Relaxed structures: CuZnBi

One point defect at a time was put into CuZnBi: Cu vacancy; Zn-on-Bi antisite. The perfect cell has 24 atoms. Its lattice was held, and the atoms relaxed.

CuZnBi (F-43m), relaxed in r2SCAN:
{"group": "F-43m", "cell": {"a": 6.226}, "sites": [["Bi", "4c", 0.25, 0.25, 0.25], ["Cu", "4a", 0, 0, 0], ["Zn", "4d", 0.25, 0.25, 0.75]]}

CuZnBi (F-43m), relaxed in r2SCAN+SOC:
{"group": "F-43m", "cell": {"a": 6.241}, "sites": [["Bi", "4c", 0.25, 0.25, 0.25], ["Cu", "4a", 0, 0, 0], ["Zn", "4d", 0.25, 0.25, 0.75]]}

A neutral Cu vacancy in CuZnBi (F-43m), 24-atom cell, relaxed in r2SCAN:
{"group": "F-43m", "cell": {"a": 12.451}, "sites": [["Bi", "16e", 0.1133, 0.1133, 0.8867], ["Bi", "16e", 0.1224, 0.1224, 0.3776], ["Cu", "4b", 0, 0, 0.5], ["Cu", "24g", 0.003, 0.25, 0.75], ["Zn", "16e", 0.1332, 0.1332, 0.1332], ["Zn", "16e", 0.1384, 0.1384, 0.6384]]}

A neutral Cu vacancy in CuZnBi (F-43m), 24-atom cell, relaxed in PBEsol:
{"group": "F-43m", "cell": {"a": 12.373}, "sites": [["Bi", "16e", 0.112, 0.112, 0.888], ["Bi", "16e", 0.1224, 0.1224, 0.3776], ["Cu", "4b", 0, 0, 0.5], ["Cu", "24g", 0.0035, 0.25, 0.75], ["Zn", "16e", 0.1332, 0.1332, 0.1332], ["Zn", "16e", 0.1373, 0.1373, 0.6373]]}

A neutral Cu vacancy in CuZnBi (F-43m), 24-atom cell, relaxed in r2SCAN+SOC:
{"group": "F-43m", "cell": {"a": 12.481}, "sites": [["Bi", "16e", 0.1142, 0.1142, 0.8858], ["Bi", "16e", 0.1224, 0.1224, 0.3776], ["Cu", "4b", 0, 0, 0.5], ["Cu", "24g", 0.0031, 0.25, 0.75], ["Zn", "16e", 0.1343, 0.1343, 0.1343], ["Zn", "16e", 0.1384, 0.1384, 0.6384]]}

A neutral Zn-on-Bi antisite in CuZnBi (F-43m), 24-atom cell, relaxed in r2SCAN:
{"group": "F-43m", "cell": {"a": 12.451}, "sites": [["Bi", "4b", 0, 0, 0.5], ["Bi", "24g", 0.0011, 0.25, 0.25], ["Cu", "16e", 0.1191, 0.1191, 0.1191], ["Cu", "16e", 0.1246, 0.1246, 0.6246], ["Zn", "4a", 0, 0, 0], ["Zn", "4c", 0.25, 0.25, 0.25], ["Zn", "4d", 0.25, 0.25, 0.75], ["Zn", "24f", 0, 0, 0.2338]]}

A neutral Zn-on-Bi antisite in CuZnBi (F-43m), 24-atom cell, relaxed in PBEsol:
{"group": "F-43m", "cell": {"a": 12.373}, "sites": [["Bi", "4b", 0, 0, 0.5], ["Bi", "24g", 0.0014, 0.25, 0.25], ["Cu", "16e", 0.1189, 0.1189, 0.1189], ["Cu", "16e", 0.1247, 0.1247, 0.6247], ["Zn", "4a", 0, 0, 0], ["Zn", "4c", 0.25, 0.25, 0.25], ["Zn", "4d", 0.25, 0.25, 0.75], ["Zn", "24f", 0, 0, 0.2354]]}

A neutral Zn-on-Bi antisite in CuZnBi (F-43m), 24-atom cell, relaxed in r2SCAN+SOC:
{"group": "F-43m", "cell": {"a": 12.481}, "sites": [["Bi", "4b", 0, 0, 0.5], ["Bi", "24g", 0.0011, 0.25, 0.25], ["Cu", "16e", 0.1186, 0.1186, 0.1186], ["Cu", "16e", 0.1244, 0.1244, 0.6244], ["Zn", "4a", 0, 0, 0], ["Zn", "4c", 0.25, 0.25, 0.25], ["Zn", "4d", 0.25, 0.25, 0.75], ["Zn", "24f", 0, 0, 0.2333]]}
